Relaxed structures: RuFeTe2Se2

Biaxial strain was applied to RuFeTe2Se2 in the (100) plane. Positive strain is tensile. Indices refer to the conventional cell of the ordered crystal (P2/m). The atoms and the rest of the lattice relaxed, so that the only stress is the imposed one.

RuFeTe2Se2 (P2/m), relaxed in revPBE (GPAW) (doubtful):
{"group": "P2/m", "cell": {"a": 5.156, "b": 3.864, "c": 6.168, "beta": 93.0}, "sites": [["Fe", "1h", 0.5, 0.5, 0.5], ["Ru", "1a", 0, 0, 0], ["Se", "2n", 0.2808, 0.5, 0.1393], ["Te", "2m", 0.2316, 0, 0.6333]]}

RuFeTe2Se2 (P2/m), relaxed in r2SCAN (VASP) (doubtful):
{"group": "P2/m", "cell": {"a": 5.117, "b": 3.823, "c": 6.117, "beta": 93.03}, "sites": [["Fe", "1h", 0.5, 0.5, 0.5], ["Ru", "1a", 0, 0, 0], ["Se", "2n", 0.2834, 0.5, 0.1384], ["Te", "2m", 0.23, 0, 0.6326]]}

RuFeTe2Se2 (P2/m), +0.5% biaxial strain in the (100) plane, relaxed in PBE (VASP) (doubtful):
{"group": "P2/m", "cell": {"a": 5.115, "b": 3.865, "c": 6.172, "beta": 93.12}, "sites": [["Fe", "1h", 0.5, 0.5, 0.5], ["Ru", "1a", 0, 0, 0], ["Se", "2n", 0.2802, 0.5, 0.1401], ["Te", "2m", 0.2329, 0, 0.6341]]}

RuFeTe2Se2 (P2/m), +0.5% biaxial strain in the (100) plane, relaxed in r2SCAN (VASP) (doubtful):
{"group": "P2/m", "cell": {"a": 5.099, "b": 3.843, "c": 6.148, "beta": 93.04}, "sites": [["Fe", "1h", 0.5, 0.5, 0.5], ["Ru", "1a", 0, 0, 0], ["Se", "2n", 0.2827, 0.5, 0.1386], ["Te", "2m", 0.2302, 0, 0.633]]}

RuFeTe2Se2 (P2/m), +1% biaxial strain in the (100) plane, relaxed in PBE (VASP) (doubtful):
{"group": "P2/m", "cell": {"a": 5.097, "b": 3.884, "c": 6.202, "beta": 93.13}, "sites": [["Fe", "1h", 0.5, 0.5, 0.5], ["Ru", "1a", 0, 0, 0], ["Se", "2n", 0.2794, 0.5, 0.1404], ["Te", "2m", 0.2332, 0, 0.6345]]}

RuFeTe2Se2 (P2/m), +1% biaxial strain in the (100) plane, relaxed in r2SCAN (VASP) (doubtful):
{"group": "P2/m", "cell": {"a": 5.082, "b": 3.862, "c": 6.179, "beta": 93.04}, "sites": [["Fe", "1h", 0.5, 0.5, 0.5], ["Ru", "1a", 0, 0, 0], ["Se", "2n", 0.2821, 0.5, 0.1387], ["Te", "2m", 0.2303, 0, 0.6334]]}

RuFeTe2Se2 (P2/m), +1.5% biaxial strain in the (100) plane, relaxed in PBE (VASP) (doubtful):
{"group": "P2/m", "cell": {"a": 5.079, "b": 3.903, "c": 6.233, "beta": 93.14}, "sites": [["Fe", "1h", 0.5, 0.5, 0.5], ["Ru", "1a", 0, 0, 0], ["Se", "2n", 0.2787, 0.5, 0.1407], ["Te", "2m", 0.2334, 0, 0.6349]]}

RuFeTe2Se2 (P2/m), +1.5% biaxial strain in the (100) plane, relaxed in revPBE (GPAW) (doubtful):
{"group": "P2/m", "cell": {"a": 5.103, "b": 3.922, "c": 6.26, "beta": 93.04}, "sites": [["Fe", "1h", 0.5, 0.5, 0.5], ["Ru", "1a", 0, 0, 0], ["Se", "2n", 0.2786, 0.5, 0.1401], ["Te", "2m", 0.2323, 0, 0.6345]]}

RuFeTe2Se2 (P2/m), +1.5% biaxial strain in the (100) plane, relaxed in r2SCAN (VASP) (doubtful):
{"group": "P2/m", "cell": {"a": 5.066, "b": 3.881, "c": 6.209, "beta": 93.04}, "sites": [["Fe", "1h", 0.5, 0.5, 0.5], ["Ru", "1a", 0, 0, 0], ["Se", "2n", 0.2815, 0.5, 0.1389], ["Te", "2m", 0.2304, 0, 0.6338]]}

RuFeTe2Se2 (P2/m), +1.5% biaxial strain in the (100) plane, other dimensions held, relaxed in PBE (VASP) (doubtful):
{"group": "P2/m", "cell": {"a": 5.134, "b": 3.903, "c": 6.233, "beta": 93.16}, "sites": [["Fe", "1h", 0.5, 0.5, 0.5], ["Ru", "1a", 0, 0, 0], ["Se", "2n", 0.2781, 0.5, 0.1407], ["Te", "2m", 0.2332, 0, 0.6344]]}

RuFeTe2Se2 (P2/m), +1.5% biaxial strain in the (100) plane, other dimensions held, relaxed in r2SCAN (VASP) (doubtful):
{"group": "P2/m", "cell": {"a": 5.116, "b": 3.881, "c": 6.209, "beta": 93.09}, "sites": [["Fe", "1h", 0.5, 0.5, 0.5], ["Ru", "1a", 0, 0, 0], ["Se", "2n", 0.2809, 0.5, 0.1389], ["Te", "2m", 0.2302, 0, 0.6333]]}
